Relaxed structures: YLuSc2O6

In YLuSc2O6, every Sc atom was replaced by Al or In. Each began in the structure of YLuSc2O6, and the atoms and the lattice relaxed within its symmetry.

YLuSc2O6 (P-3m1), unstable to distortion according to a learned potential, relaxed in PBEsol (GPAW):
{"group": "P-3m1", "cell": {"a": 3.521, "c": 12.206}, "sites": [["Lu", "1a", 0, 0, 0], ["O", "2c", 0, 0, 0.2491], ["O", "2d", "1/3", "2/3", 0.0807], ["O", "2d", "1/3", "2/3", 0.4172], ["Sc", "2d", "1/3", "2/3", 0.249], ["Y", "1b", 0, 0, 0.5]]}

YLuSc2O6 (P-3m1), unstable to distortion according to a learned potential, relaxed in r2SCAN (VASP):
{"group": "P-3m1", "cell": {"a": 3.546, "c": 12.301}, "sites": [["Lu", "1a", 0, 0, 0], ["O", "2c", 0, 0, 0.2485], ["O", "2d", "1/3", "2/3", 0.0805], ["O", "2d", "1/3", "2/3", 0.4168], ["Sc", "2d", "1/3", "2/3", 0.2486], ["Y", "1b", 0, 0, 0.5]]}

YLuAl2O6 (P-3m1), unstable to distortion according to a learned potential, relaxed in HSE06 (VASP):
{"group": "P-3m1", "cell": {"a": 3.419, "c": 11.404}, "sites": [["Al", "2d", "1/3", "2/3", 0.2489], ["Lu", "1a", 0, 0, 0], ["O", "2c", 0, 0, 0.2489], ["O", "2d", "1/3", "2/3", 0.0903], ["O", "2d", "1/3", "2/3", 0.4076], ["Y", "1b", 0, 0, 0.5]]}

YLuAl2O6 (P-3m1), unstable to distortion according to a learned potential, relaxed in PBEsol (GPAW):
{"group": "P-3m1", "cell": {"a": 3.407, "c": 11.445}, "sites": [["Al", "2d", "1/3", "2/3", 0.2488], ["Lu", "1a", 0, 0, 0], ["O", "2c", 0, 0, 0.2489], ["O", "2d", "1/3", "2/3", 0.0892], ["O", "2d", "1/3", "2/3", 0.4084], ["Y", "1b", 0, 0, 0.5]]}

YLuIn2O6 (P-3m1), unstable to distortion according to a learned potential, relaxed in PBEsol (GPAW):
{"group": "P-3m1", "cell": {"a": 3.602, "c": 12.278}, "sites": [["In", "2d", "1/3", "2/3", 0.2488], ["Lu", "1a", 0, 0, 0], ["O", "2c", 0, 0, 0.2485], ["O", "2d", "1/3", "2/3", 0.0767], ["O", "2d", "1/3", "2/3", 0.4211], ["Y", "1b", 0, 0, 0.5]]}

YLuIn2O6 (P-3m1), unstable to distortion according to a learned potential, relaxed in r2SCAN (VASP):
{"group": "P-3m1", "cell": {"a": 3.617, "c": 12.363}, "sites": [["In", "2d", "1/3", "2/3", 0.2484], ["Lu", "1a", 0, 0, 0], ["O", "2c", 0, 0, 0.248], ["O", "2d", "1/3", "2/3", 0.077], ["O", "2d", "1/3", "2/3", 0.4201], ["Y", "1b", 0, 0, 0.5]]}

YLuAl2O6 (P-3m1), held on the lattice of YLuSc2O6, relaxed in HSE06 (VASP):
{"group": "P-3m1", "cell": {"a": 3.541, "c": 12.311}, "sites": [["Al", "2d", "1/3", "2/3", 0.2489], ["Lu", "1a", 0, 0, 0], ["O", "2c", 0, 0, 0.2489], ["O", "2d", "1/3", "2/3", 0.0915], ["O", "2d", "1/3", "2/3", 0.4065], ["Y", "1b", 0, 0, 0.5]]}

YLuAl2O6 (P-3m1), held on the lattice of YLuSc2O6, relaxed in PBEsol (GPAW):
{"group": "P-3m1", "cell": {"a": 3.521, "c": 12.206}, "sites": [["Al", "2d", "1/3", "2/3", 0.2487], ["Lu", "1a", 0, 0, 0], ["O", "2c", 0, 0, 0.2487], ["O", "2d", "1/3", "2/3", 0.0901], ["O", "2d", "1/3", "2/3", 0.4075], ["Y", "1b", 0, 0, 0.5]]}

YLuAl2O6 (P-3m1), held on the lattice of YLuSc2O6, relaxed in r2SCAN (VASP):
{"group": "P-3m1", "cell": {"a": 3.546, "c": 12.301}, "sites": [["Al", "2d", "1/3", "2/3", 0.248], ["Lu", "1a", 0, 0, 0], ["O", "2c", 0, 0, 0.2479], ["O", "2d", "1/3", "2/3", 0.091], ["O", "2d", "1/3", "2/3", 0.4057], ["Y", "1b", 0, 0, 0.5]]}
